Tetragonal WAg2Ni from first principles

This crystal was built from NbRu2Ni (P4/mmm) by replacing Nb by W, then replacing Ru by Ag.

The DFT code relaxed the cell in r2SCAN, with the DFT code's soft PAW datasets, plane waves to 500 eV, Gaussian smearing of 0.1 eV. A copy was also relaxed with the hybrid HSE06 and PBEsol.

Computing times, on virtual CPUs of a shared Intel Xeon server
Method | k-points | One run
r2SCAN | 10×10×11 | 93 s on 1 CPU
PBEsol | 10×10×11 | 98 s on 1 CPU
r2SCAN+rVV10 | 10×10×11 | 4.1 min on 1 CPU
HSE06 | 8×8×9 | 3.6 min on 4 CPUs
One run is the wall time to compute the 4-atom cell from scratch, at fixed geometry with those k-points, plus any analysis of its bands, orbitals and charges, which differs between methods.

The cell's proportions changed by 30% as it relaxed. A machine-learned potential finds that this structure, once disturbed, distorts and gains at least 269 meV per atom. The properties listed below are for a state with no moment on Ni. The Fermi velocity is from interpolated bands, which at times puts it 10 to 20% too low. HSE06 tends to make a metal's bands too wide and its moments too large, so a GGA is often nearer to measurement. The density of states is a broadened average over interpolated bands, and can be 20% or more from the value at the Fermi level itself.

Formation energy (eV/atom): r2SCAN gives 0.842, HSE06 gives 0.960, PBEsol gives 0.755
Volume per atom (Å³): r2SCAN gives 15.30, HSE06 gives 15.37, PBEsol gives 14.96
Density of states at E_F (states/eV per atom): r2SCAN gives 1.10, HSE06 gives 0.74, PBEsol gives 1.29
Highest phonon at Γ (cm⁻¹): r2SCAN gives 251, HSE06 gives 255, PBEsol gives 251
Mean Fermi velocity (10⁵ m/s): r2SCAN gives 3.0, HSE06 gives 4.1, PBEsol gives 2.7

It has no band gap in r2SCAN, and the states at the Fermi level are mainly W d and Ni d. It has none in HSE06 either.

At 0 K, r2SCAN finds no imaginary vibration at the zone centre, though PBEsol finds it unstable against strain. In r2SCAN it is unstable against its elements.

The crystal is tetragonal (P4/mmm). Its primitive cell in POSCAR format:
WAg2Ni
1.0
3.6389 0 0
0 3.6389 0
0 0 4.6222
Ni W Ag
1 1 2
Direct
0.5 0.5 0
0 0 0
0 0.5 0.5
0.5 0 0.5